Relaxed structures: Ga7As4Sb3

In Ga7As4Sb3, one As atom in 8 (site 2 of 2) was replaced by N, S or Se. All runs used one cell of 28 atoms, in which the atoms and the lattice relaxed.

Ga7As4Sb3 (R3), relaxed in r2SCAN+rVV10:
{"group": "R3", "cell": {"a": 10.921, "c": 10.117}, "sites": [["As", "3a", 0, 0, 0.047], ["As", "9b", 0.1432, 0.4299, 0.032], ["Ga", "3a", 0, 0, 0.2907], ["Ga", "9b", 0.0571, 0.8235, 0.9615], ["Ga", "9b", 0.1353, 0.4184, 0.2747], ["Sb", "9b", 0.0497, 0.8094, 0.7025]]}

N substituting for As (site 2 of 2) in Ga7As4Sb3 (R3), 1 in 8, relaxed in PBE:
{"group": "R3", "cell": {"a": 10.955, "c": 20.292}, "sites": [["As", "3a", 0, 0, 0.5244], ["As", "9b", 0.0456, 0.8146, 0.1793], ["As", "9b", 0.0554, 0.8073, 0.6805], ["Ga", "3a", 0, 0, 0.126], ["Ga", "3a", 0, 0, 0.646], ["Ga", "9b", 0.047, 0.7993, 0.8021], ["Ga", "9b", 0.0547, 0.8075, 0.303], ["Ga", "9b", 0.1531, 0.4317, 0.1501], ["Ga", "9b", 0.1834, 0.4723, 0.6536], ["N", "3a", 0, 0, 0.0237], ["Sb", "9b", 0.1407, 0.4184, 0.0196], ["Sb", "9b", 0.1466, 0.4342, 0.5218]]}

N substituting for As (site 2 of 2) in Ga7As4Sb3 (R3), 1 in 8, relaxed in r2SCAN+rVV10:
{"group": "R3", "cell": {"a": 10.761, "c": 19.892}, "sites": [["As", "3a", 0, 0, 0.5246], ["As", "9b", 0.0452, 0.8146, 0.1791], ["As", "9b", 0.0557, 0.8076, 0.6801], ["Ga", "3a", 0, 0, 0.1266], ["Ga", "3a", 0, 0, 0.6462], ["Ga", "9b", 0.0473, 0.7996, 0.8022], ["Ga", "9b", 0.0551, 0.8077, 0.3028], ["Ga", "9b", 0.1538, 0.4318, 0.1507], ["Ga", "9b", 0.1831, 0.4722, 0.6534], ["N", "3a", 0, 0, 0.0239], ["Sb", "9b", 0.141, 0.4183, 0.0197], ["Sb", "9b", 0.1464, 0.4336, 0.5215]]}

S substituting for As (site 2 of 2) in Ga7As4Sb3 (R3), 1 in 8, relaxed in PBE:
{"group": "R3", "cell": {"a": 11.142, "c": 20.672}, "sites": [["As", "3a", 0, 0, 0.5237], ["As", "9b", 0.047, 0.8083, 0.6827], ["As", "9b", 0.0472, 0.81, 0.1821], ["Ga", "3a", 0, 0, 0.1459], ["Ga", "3a", 0, 0, 0.6451], ["Ga", "9b", 0.0505, 0.8015, 0.8037], ["Ga", "9b", 0.0521, 0.8041, 0.3037], ["Ga", "9b", 0.1543, 0.4323, 0.6466], ["Ga", "9b", 0.1559, 0.4335, 0.1486], ["S", "3a", 0, 0, 0.023], ["Sb", "9b", 0.1446, 0.4285, 0.5175], ["Sb", "9b", 0.1447, 0.4264, 0.0192]]}

S substituting for As (site 2 of 2) in Ga7As4Sb3 (R3), 1 in 8, relaxed in r2SCAN+rVV10:
{"group": "R3", "cell": {"a": 10.929, "c": 20.387}, "sites": [["As", "3a", 0, 0, 0.5242], ["As", "9b", 0.0469, 0.8085, 0.6828], ["As", "9b", 0.047, 0.8103, 0.1821], ["Ga", "3a", 0, 0, 0.1457], ["Ga", "3a", 0, 0, 0.6452], ["Ga", "9b", 0.0509, 0.8018, 0.8034], ["Ga", "9b", 0.0526, 0.8043, 0.3033], ["Ga", "9b", 0.1552, 0.4327, 0.6467], ["Ga", "9b", 0.1564, 0.4337, 0.1483], ["S", "3a", 0, 0, 0.0235], ["Sb", "9b", 0.1447, 0.4282, 0.518], ["Sb", "9b", 0.1449, 0.4261, 0.0191]]}

Se substituting for As (site 2 of 2) in Ga7As4Sb3 (R3), 1 in 8, relaxed in PBE:
{"group": "R3", "cell": {"a": 11.193, "c": 20.686}, "sites": [["As", "3a", 0, 0, 0.5234], ["As", "9b", 0.0453, 0.8089, 0.683], ["As", "9b", 0.0476, 0.8093, 0.1826], ["Ga", "3a", 0, 0, 0.1501], ["Ga", "3a", 0, 0, 0.6452], ["Ga", "9b", 0.0507, 0.8026, 0.304], ["Ga", "9b", 0.0511, 0.8019, 0.8042], ["Ga", "9b", 0.1484, 0.4238, 0.6455], ["Ga", "9b", 0.1565, 0.4338, 0.1481], ["Sb", "9b", 0.1438, 0.427, 0.5167], ["Sb", "9b", 0.1448, 0.4282, 0.0187], ["Se", "3a", 0, 0, 0.0229]]}

Se substituting for As (site 2 of 2) in Ga7As4Sb3 (R3), 1 in 8, relaxed in r2SCAN+rVV10:
{"group": "R3", "cell": {"a": 10.973, "c": 20.436}, "sites": [["As", "3a", 0, 0, 0.5239], ["As", "9b", 0.0452, 0.8089, 0.6832], ["As", "9b", 0.0473, 0.8094, 0.1828], ["Ga", "3a", 0, 0, 0.1497], ["Ga", "3a", 0, 0, 0.6451], ["Ga", "9b", 0.0512, 0.8028, 0.3036], ["Ga", "9b", 0.0515, 0.8022, 0.8039], ["Ga", "9b", 0.1492, 0.4242, 0.6454], ["Ga", "9b", 0.157, 0.4339, 0.1478], ["Sb", "9b", 0.144, 0.4268, 0.5172], ["Sb", "9b", 0.1449, 0.4278, 0.0187], ["Se", "3a", 0, 0, 0.0234]]}
